Triclinic K4H4SeS3 from first principles

This crystal was derived from LiHSe (Cc) by replacing Li by K, then replacing 75% of the Se by S in an ordered pattern.

The geometry is from PBEsol (VASP, 520 eV cutoff). Single-point runs followed with the hybrid HSE06 (VASP). Values from r2SCAN (GPAW) follow a separate relaxation.

Computing times, on virtual CPUs of a shared Intel Xeon server
Method | k-points | One run
PBEsol (VASP) | 4×4×4 | not given
r2SCAN (GPAW) | 4×4×4 | 18 min on 8 CPUs
HSE06 (VASP) | 2×2×2 | not given
One run is the wall time to compute the 12-atom cell from scratch, at fixed geometry with those k-points, plus any analysis of its bands, orbitals and charges, which differs between methods.

The formation energy's elemental references include the S8 molecule.

Property | PBEsol | HSE06 | r2SCAN
Band gap (eV) | 2.86 | 3.92 | 3.26
Formation energy (eV/atom) | −0.722 | n/a | −0.839
Volume per atom (Å³) | 31.63 | n/a | 31.93
Harmonic-mean electron mass (m_e) | 0.488 | n/a | 0.502

In PBEsol the gap is indirect; the valence edge is mainly Se p and S p. r2SCAN in the program VASP has no result, as its relaxation didn't settle in 14 steps. MN12-L in the program VASP has no result, as it failed a test of convergence.

The crystal is triclinic, P1 (No. 1), with a = 6.613 Å, b = 6.739 Å, c = 9.663 Å, α = 109.4°, β = 109.1°, γ = 91.5°. Its sites are H (0.213, 0.729, 0.272), (0.716, 0.230, 0.273), (0.467, 0.783, 0.765), (0.969, 0.285, 0.768); K (0.487, 0.513, 0.015), (0.002, 0.998, 0.015), (0.261, 0.255, 0.519), (0.745, 0.769, 0.519); S (0.359, 0.870, 0.267), (0.612, 0.645, 0.767), (0.112, 0.145, 0.767); Se (0.875, 0.385, 0.267).